Crystal record: Ir3AgCu4Al8 (Cm)

The starting structure is that of IrAl3 (P6_3/mmc), with 1/3 of the Al replaced by Cu and 1/4 of the Ir replaced by Ag in one ordered arrangement.

How was it computed?
Structure relaxed by PBE in a DFT program. Relaxed separately: the machine-learned potential PET-OMAD-S.

Computing times, on virtual CPUs of a shared Intel Xeon (Granite Rapids) server
Method | k-points | One run
PBE | 7×5×7 | 2.3 min on 4 CPUs
PET-OMAD-S | n/a | under 1 s on 1 CPU
One run is the wall time to compute the 16-atom cell from scratch, at fixed geometry with those k-points, plus any analysis of its bands, orbitals and charges, which differs between methods.

The density of states is a broadened average over interpolated bands, and can be 20% or more from the value at the Fermi level itself. The k-mesh alone can make changes of about 3% in the density of states, so its trend here is hardly resolved.

Where are the atoms?
data_Ir3AgCu4Al8
_symmetry_space_group_name_H-M 'Cm'
_symmetry_Int_Tables_number 8
_cell_length_a 17.31
_cell_length_b 4.217
_cell_length_c 7.279
_cell_angle_alpha 90
_cell_angle_beta 113.98
_cell_angle_gamma 90
loop_
_atom_site_label
_atom_site_fract_x
_atom_site_fract_y
_atom_site_fract_z
Al1 0.3275 0 0.3446
Al2 0.0447 0 0.3685
Al3 0.2093 0 0.5184
Al4 0.954 0 0.639
Al5 0.854 0 0.8525
Al6 0.269 0 0.9364
Al7 0.5546 0 0.874
Al8 0.4598 0 0.1073
Cu1 0.1495 0 0.1319
Cu2 0.787 0 0.4698
Cu3 0.6879 0 0.6979
Cu4 0.7149 0 0.0722
Ag1 0.8818 0 0.2228
Ir1 0.6151 0 0.2948
Ir2 0.382 0 0.7234
Ir3 0.1089 0 0.7466

What is known of its stability?
At 0 K, PET-OMAD-S finds no imaginary vibration in a supercell of 32 atoms.

What does the calculation predict?
Property | Method and value
Formation energy (eV/atom) | PBE gives −0.352, PET-OMAD-S gives −0.346
Volume per atom (Å³) | PBE gives 15.17, PET-OMAD-S gives 14.69
Bulk modulus (GPa) | PET-OMAD-S gives 137
Density of states within 0.4 eV of E_F (states/eV per atom) | PBE gives 0.31

It has no band gap in PBE.